Monoclinic CdHg4ZnSe3Te3 from first principles

This crystal was modelled from Cd5ZnSe3Te3 (Cm; itself made from CdTe by substitution) by replacing 80% of the Cd by Hg in an ordered pattern.

Method
r2SCAN: meta-GGA DFT (VASP), gave the structure
PBEsol: plane-wave DFT (VASP), relaxed for itself
SevenNet-l3i5: machine-learned potential, relaxed for itself

Computing times, on virtual CPUs of a shared Intel Xeon server
Method | k-points | One run
r2SCAN (VASP) | 6×6×3 | 4.3 min on 16 CPUs
PBEsol (VASP) | 6×6×3 | 5.2 min on 2 CPUs
SevenNet-l3i5 | n/a | under 1 s on 1 CPU
One run is the wall time to compute the 12-atom cell from scratch, at fixed geometry with those k-points, plus any analysis of its bands, orbitals and charges, which differs between methods.

Properties
Property | r2SCAN | PBEsol | SevenNet-l3i5
Formation energy (eV/atom) | −0.345 | −0.255 | −0.294
Volume per atom (Å³) | 31.25 | 30.49 | 32.47
Bulk modulus (GPa) | n/a | n/a | 38

It has no band gap in r2SCAN.

Stability
At 0 K, SevenNet-l3i5 finds no imaginary vibration in a supercell of 48 atoms. Its r2SCAN energy of mixing from Cd5ZnSe3Te3 and Hg5ZnSe3Te3 in the Cm structure is −3 meV/atom.

Structure
The crystal is monoclinic (Cm). Its primitive cell in POSCAR format:
CdHg4ZnSe3Te3
1.0
0 -4.4453 0
-8.2835 2.2227 -0.0053
2.8625 0 -10.1814
Zn Se Hg Cd Te
1 3 4 1 3
Direct
0.7804 0.5607 0.5693
0.5124 0.0248 0.1481
0.2385 0.477 0.094
0.8395 0.679 0.8104
0.4341 0.8682 0.8867
0.0596 0.1192 0.6072
0.3904 0.7809 0.2728
0.111 0.222 0.2115
0.7274 0.4547 0.9519
0.5683 0.1366 0.7724
0.1914 0.3828 0.4887
0.897 0.7941 0.4369

Zn has 1 Se at 2.47 and 3 Te at 2.68 Å; Cd has 3 Se at 2.66 to 2.68 and 1 Te at 2.80 Å.